Crystal record: ZrMo3Al2N2 (P3m1)

This crystal was built from ZrTi3Al2N2 (P3m1; itself made from Ti2AlN by substitution) by replacing Ti by Mo.

How was it computed?
We optimised the atoms and lattice with plane-wave r2SCAN in VASP, keeping the symmetry. For comparison we relaxed it with PBEsol (VASP) and the machine-learned potential SevenNet-0.

Computing times, on virtual CPUs of a shared Intel Xeon server
Method | k-points | One run
r2SCAN (VASP) | 14×14×3 | not given
r2SCAN (GPAW) | 14×14×3 | 5.9 min on 8 CPUs
PBEsol (VASP) | 14×14×3 | not given
revTPSS (VASP) | 14×14×3 | not given
SevenNet-0 | n/a | under 1 s on 1 CPU
One run is the wall time to compute the 8-atom cell from scratch, at fixed geometry with those k-points, plus any analysis of its bands, orbitals and charges, which differs between methods.

The density of states is a broadened average over interpolated bands, and can be 20% or more from the value at the Fermi level itself.

Where are the atoms?
data_ZrMo3Al2N2
_symmetry_space_group_name_H-M 'P3m1'
_symmetry_Int_Tables_number 156
_cell_length_a 3.101
_cell_length_b 3.101
_cell_length_c 13.453
_cell_angle_alpha 90
_cell_angle_beta 90
_cell_angle_gamma 120
loop_
_atom_site_label
_atom_site_fract_x
_atom_site_fract_y
_atom_site_fract_z
N1 0.6667 0.3333 0.011
N2 0.6667 0.3333 0.4956
Al1 0 0 0.736
Al2 0.3333 0.6667 0.2547
Mo1 0 0 0.0941
Mo2 0.3333 0.6667 0.5805
Mo3 0 0 0.4163
Zr1 0.3333 0.6667 0.9119

What is known of its stability?
At 0 K, SevenNet-0 finds no imaginary vibration in a supercell of 32 atoms.

What does the calculation predict?
Property | Method and value
Formation energy (eV/atom) | r2SCAN gives −0.442, PBEsol gives −0.508, SevenNet-0 gives −0.548
Volume per atom (Å³) | r2SCAN gives 14.01, PBEsol gives 13.83, SevenNet-0 gives 13.80
Bulk modulus (GPa) | SevenNet-0 gives 181
Density of states at E_F (states/eV per atom) | r2SCAN gives 0.64, PBEsol gives 0.63

It has no band gap in r2SCAN, and the states at the Fermi level are mainly Mo d.